Relaxed structures: Au4O3S3

Biaxial strain was applied to Au4O3S3 in the (001) plane. Positive strain is tensile. Indices refer to the conventional cell of the ordered crystal (C2). The atoms and the rest of the lattice relaxed, so that the only stress is the imposed one.

Au4O3S3 (C2), +1% biaxial strain in the (001) plane, relaxed in LDA (VASP):
{"group": "C2", "cell": {"a": 10.937, "b": 4.541, "c": 8.41, "beta": 128.14}, "sites": [["Au", "4c", 0.0995, 0.5128, 0.4114], ["Au", "4c", 0.1719, 0.231, 0.0944], ["O", "2a", 0, 0.5177, 0], ["O", "4c", 0.1826, 0.1527, 0.3486], ["S", "2b", 0, 0.8561, 0.5], ["S", "4c", 0.1532, 0.3487, 0.8165]]}

Au4O3S3 (C2), +2% biaxial strain in the (001) plane, relaxed in LDA (VASP):
{"group": "C2", "cell": {"a": 11.046, "b": 4.586, "c": 8.395, "beta": 128.61}, "sites": [["Au", "4c", 0.0994, 0.5134, 0.4112], ["Au", "4c", 0.1719, 0.2305, 0.0943], ["O", "2a", 0, 0.5116, 0], ["O", "4c", 0.1828, 0.1557, 0.3495], ["S", "2b", 0, 0.8522, 0.5], ["S", "4c", 0.1532, 0.3506, 0.816]]}

Au4O3S3 (C2), +3% biaxial strain in the (001) plane, relaxed in LDA (VASP):
{"group": "C2", "cell": {"a": 11.154, "b": 4.631, "c": 8.384, "beta": 129.08}, "sites": [["Au", "4c", 0.0993, 0.5141, 0.411], ["Au", "4c", 0.172, 0.23, 0.0944], ["O", "2a", 0, 0.5059, 0], ["O", "4c", 0.1831, 0.1585, 0.3504], ["S", "2b", 0, 0.8483, 0.5], ["S", "4c", 0.153, 0.3524, 0.8155]]}

Au4O3S3 (C2), +3% biaxial strain in the (001) plane, other dimensions held, relaxed in LDA (VASP):
{"group": "C2", "cell": {"a": 11.154, "b": 4.631, "c": 8.522, "beta": 128.48}, "sites": [["Au", "4c", 0.1005, 0.5125, 0.4123], ["Au", "4c", 0.1729, 0.2308, 0.0948], ["O", "2a", 0, 0.5019, 0], ["O", "4c", 0.1858, 0.1609, 0.3497], ["S", "2b", 0, 0.844, 0.5], ["S", "4c", 0.1509, 0.355, 0.8172]]}
